Relaxed structures: Ta3N5

Films of Ta3N5 were cut with (001) or (010) faces. Each has the bulk's composition, and bare surfaces. The in-plane lattice was held at the bulk's, and all atoms relaxed.

The (010) surface of Ta3N5 (Cmcm), 10.2 Å film, relaxed in PBEsol (Quantum ESPRESSO):
32
Lattice="10.2376 0 0 0 3.8807 0 0 0 22.2605" pbc="T T F"
N 6.199 0 6.502
N 9.157 0 6.502
Ta 0.406 0 7.624
Ta 4.712 0 7.624
Ta 7.678 0 7.718
N 0.753 1.94 7.955
N 4.366 1.94 7.955
N 2.559 0 8.349
N 7.678 1.94 8.63
Ta 2.559 1.94 9.004
N 5.829 0 9.236
N 9.527 0 9.236
Ta 5.826 1.94 9.817
Ta 9.53 1.94 9.817
N 1.217 1.94 10.605
N 3.901 1.94 10.605
N 6.336 1.94 11.656
N 9.02 1.94 11.656
Ta 0.708 1.94 12.444
Ta 4.411 1.94 12.444
N 0.71 0 13.025
N 4.408 0 13.025
Ta 7.678 1.94 13.256
N 2.559 1.94 13.63
N 7.678 0 13.912
N 5.872 1.94 14.305
N 9.484 1.94 14.305
Ta 2.559 0 14.543
Ta 5.525 0 14.636
Ta 9.831 0 14.636
N 1.08 0 15.759
N 4.038 0 15.759
